Li3Sr3P2Sb (P-62m)

Li3Sr3P2Sb was built from Na3Sr3P2Sb (P-62m) by replacing Na by Li.

Structure relaxed by r2SCAN in the program VASP. Also run on that structure: G0W0@HSE06 (VASP).

Computing times, on virtual CPUs of a shared Intel Xeon server
Method | k-points | One run
r2SCAN (VASP) | 4×4×6 | not given
SCAN (GPAW) | 4×4×6 | 5.5 min on 2 CPUs
mBEEF (VASP) | 4×4×6 | not given
HSE06 (VASP) | 2×2×3 | not given
DD-RSH-CAM (VASP) | 2×2×3 | not given
G0W0@HSE06 (VASP) | 2×2×3 | not given
evGW0@r2SCAN (VASP) | 2×2×3 | not given
One run is the wall time to compute the 9-atom cell from scratch, at fixed geometry with those k-points, plus any analysis of its bands, orbitals and charges, which differs between methods. One run of DD-RSH-CAM (VASP) leaves out the run for its permittivity.

The G0W0@HSE06 gap is rough, as its basis and k-mesh aren't fully converged. Spin-orbit coupling is left out of the properties listed below, though the crystal holds Sb. The formation energy's elemental references include orthorhombic P. For the thermal conductivity, force constants were fitted to randomly displaced supercells, with k-meshes of their own, for the phonons' Boltzmann equation with three-phonon, four-phonon and isotope scattering. The crystal is perfect, ordered and at its 0 K volume, and conduction and scattering by electrons are left out. With r2SCAN or PBEsol, half of about 90 measured crystals came within a fifth and nine in ten within a factor of 2, not counting the softest and most anharmonic, for which no value is given. Heat that tunnels between modes is added, by Wigner's formula. Where no program gave Born charges under r2SCAN, PBEsol's were used, which in eleven tests changed a value by up to 4%. A random alloy can conduct several times less than an ordered one, and tens of times less if its masses differ widely. A learned potential lacks long-range dipole forces, and is typically 10 to 25% from DFT.

The crystal is hexagonal (P-62m). Its primitive cell in extended XYZ format, in Å:
9
Lattice="7.4751 0 0 -3.7375 6.4736 0 0 0 4.4653" pbc="T T T"
Li -2.821 4.886 0
Li 5.641 0 0
Li 0.917 1.588 0
P 3.738 2.158 0
P 0 4.316 0
Sr -1.651 2.859 2.233
Sr 3.301 0 2.233
Sr 2.087 3.615 2.233
Sb 0 0 2.233

At 0 K, PBEsol in the program VASP finds no imaginary vibration at the zone centre.

Property | r2SCAN | G0W0@HSE06
Band gap (eV) | 1.46 | 2.18
Formation energy (eV/atom) | −1.127 | n/a
Volume per atom (Å³) | 24.01 | n/a
Mean lattice thermal conductivity at 300 K (W/(m K)) | 2.32 | n/a

In r2SCAN the gap is direct; the valence edge is mainly P p and Sb p; the conduction edge is mainly Sr d. The self-consistent evGW0@r2SCAN in the program VASP gives a band gap of 2.20 eV. LDA in the program GPAW disagrees on the band gap, giving 0.90 eV.